Relaxed structures: ZrWNi

In ZrWNi, the spins of the Ni atoms were started parallel, alternating in sign from one plane of Ni to the next, or absent. Indices refer to the conventional cell of the ordered crystal (Imma). On the cubic axes of the simpler crystal in which Ni and W aren't told apart, (001) is of the type {100}, (010) is of the type {110} and (110) is of the type {100}. The atoms, the lattice and the sizes of the moments relaxed in each state.

ZrWNi (Imma), spins ferromagnetic, relaxed in r2SCAN (VASP) (doubtful):
{"group": "Imma", "cell": {"a": 5.046, "b": 5.191, "c": 7.47}, "sites": [["Ni", "4b", 0, 0, 0.5], ["W", "4d", 0.25, 0.25, 0.75], ["Zr", "4e", 0, 0.25, 0.1204]]}

ZrWNi (Imma), spins alternating (001) planes, relaxed in PBE (VASP):
{"group": "Imma", "cell": {"a": 5.102, "b": 5.161, "c": 7.513}, "sites": [["Ni", "4b", 0, 0, 0.5], ["W", "4d", 0.25, 0.25, 0.75], ["Zr", "4e", 0, 0.25, 0.1219]]}

ZrWNi (Imma), spins alternating (001) planes, relaxed in r2SCAN (VASP):
{"group": "Imma", "cell": {"a": 5.048, "b": 5.173, "c": 7.482}, "sites": [["Ni", "4b", 0, 0, 0.5], ["W", "4d", 0.25, 0.25, 0.75], ["Zr", "4e", 0, 0.25, 0.121]]}

ZrWNi (Imma), spins alternating (010) planes, relaxed in PBE (VASP):
{"group": "Imma", "cell": {"a": 5.102, "b": 5.162, "c": 7.513}, "sites": [["Ni", "4b", 0, 0, 0.5], ["W", "4d", 0.25, 0.25, 0.75], ["Zr", "4e", 0, 0.25, 0.1219]]}

ZrWNi (Imma), spins alternating (010) planes, relaxed in r2SCAN (VASP):
{"group": "Imma", "cell": {"a": 5.06, "b": 5.14, "c": 7.492}, "sites": [["Ni", "4b", 0, 0, 0.5], ["W", "4d", 0.25, 0.25, 0.75], ["Zr", "4e", 0, 0.25, 0.1217]]}

ZrWNi (Imma), spins alternating (110) planes, relaxed in PBE (VASP):
{"group": "Imma", "cell": {"a": 5.1, "b": 5.158, "c": 7.521}, "sites": [["Ni", "4b", 0, 0, 0.5], ["W", "4c", 0.25, 0.25, 0.25], ["Zr", "4e", 0, 0.25, 0.8782]]}

ZrWNi (Imma), spins alternating (110) planes, relaxed in r2SCAN (VASP):
{"group": "Imma", "cell": {"a": 5.057, "b": 5.156, "c": 7.491}, "sites": [["Ni", "4b", 0, 0, 0.5], ["W", "4d", 0.25, 0.25, 0.75], ["Zr", "4e", 0, 0.25, 0.1209]]}

ZrWNi (Imma), no spin, relaxed in PBE (VASP):
{"group": "Imma", "cell": {"a": 5.099, "b": 5.159, "c": 7.521}, "sites": [["Ni", "4b", 0, 0, 0.5], ["W", "4d", 0.25, 0.25, 0.75], ["Zr", "4e", 0, 0.25, 0.1218]]}

ZrWNi (Imma), no spin, relaxed in r2SCAN (VASP):
{"group": "Imma", "cell": {"a": 5.057, "b": 5.138, "c": 7.501}, "sites": [["Ni", "4b", 0, 0, 0.5], ["W", "4d", 0.25, 0.25, 0.75], ["Zr", "4e", 0, 0.25, 0.1216]]}
